Magnetic moments of KVF4 (Pmmn)

The starting structure is that of RbFeF4 (P21212), with Fe replaced by V, and Rb replaced by K.

VASP relaxed the atoms and the lattice in PBE+U, with PBE PAW potentials (F, K_sv, V_pv), a 520 eV cutoff, Gaussian smearing of 0.05 eV, U = 3.25 eV on V d and 3×3×4 k-points along the computed cell's own vectors. r2SCAN was run once at that geometry, with no U, from the same starting spins. The spins are collinear and spin–orbit coupling is left out, so no moment has an orbital part. An atom's moment is the part within a sphere round it, so the atoms' moments needn't add up to the cell's. In a test, such moments on V to Ni lay typically 0.2 to 0.4 μB from measured ordered moments. In a test, a search of spin orders like the one below ended with antiparallel spins for three in four known antiferromagnets, and with parallel ones for seven in eight ferromagnets.

Computing times, on virtual CPUs of a shared Intel Xeon server
Method | k-points | Work | Runs | Total CPU time
PBE+U (VASP) | 3×3×4 | 1 cell of 24 atoms, relaxed | 6 | 18 h
r2SCAN (VASP) | 3×3×4 | 1 cell of 24 atoms, fixed geometry | 1 | 14 h
A total includes any relaxation, mostly from another method's geometry, and further runs for band edges, spin states, other properties or references, whose cells and meshes can differ.

The PBE+U formation energy is against the pure elements, each relaxed by the same method but with no U on V. It includes the fitted corrections of Wang et al. (2021) that the Materials Project uses: −0.462 eV for each F and −1.700 eV for each V. In a test on known compounds, such values lay typically 0.05 eV per atom from measured enthalpies, and over 0.18 in one case of ten. It doesn't show whether the crystal is stable against other compounds.

Property | Method and value
Net spin moment of the 24-atom cell | PBE+U gives 0.00 μB, r2SCAN gives 0.00 μB
Formation energy | PBE+U gives −3.218 eV/atom
Volume | PBE+U gives 15.49 Å³ per atom

In PBE+U the state given has antiparallel spins that cancel, and a gap at the computed k-points. Its spins started with sizes of 3 μB on V. The crystal was first relaxed from a start with parallel spins, and two other patterns of signs were then tried at that geometry. The lower lay 8 meV per atom of V below the first state, so it was relaxed in its turn and is the one given. The first had parallel spins, with a net moment of 8.00 μB for this cell. So small a difference leaves the true order open. The relaxation kept the symmetry of the atoms and their starting spins. Any distortions of under 0.02 Å were then averaged out. The crystal started in the space group P21212 and ended in Pmmn. That change may belong to this one state at 0 K, and need not be seen in a sample.

The crystal is orthorhombic (Pmmn). Its 24-atom cell in extended XYZ format, in Å:
24
Lattice="7.7703 0 0 0 7.7627 0 0 0 6.1632" pbc="T T T"
F 3.885 2.082 0.551
F 5.809 0 0.557
F 0 1.8 5.612
F 5.401 6.227 4.349
F 1.962 0 0.557
F 6.254 5.417 1.814
F 2.369 1.536 4.349
F 5.847 3.881 5.606
F 2.369 6.227 4.349
F 0 5.963 5.612
F 1.516 2.346 1.814
F 3.885 5.681 0.551
F 1.516 5.417 1.814
F 1.923 3.881 5.606
F 5.401 1.536 4.349
F 6.254 2.346 1.814
K 3.885 0 2.801
K 0 0 3.115
K 3.885 3.881 3.048
K 0 3.881 3.362
V 5.828 5.822 0
V 1.943 1.941 0
V 5.828 1.941 0
V 1.943 5.822 0

Spin moments in μB, in the same order of atoms:
PBE+U: 0.00 0.00 0.00 0.00 0.00 0.00 0.00 0.00 0.00 0.00 0.00 0.00 0.00 0.00 0.00 0.00 0.00 0.00 0.00 0.00 1.89 1.89 −1.89 −1.89
r2SCAN: 0.00 0.00 0.00 0.00 0.00 0.00 0.00 0.00 0.00 0.00 0.00 0.00 0.00 0.00 0.00 0.00 0.00 0.00 0.00 0.00 1.85 1.85 −1.85 −1.85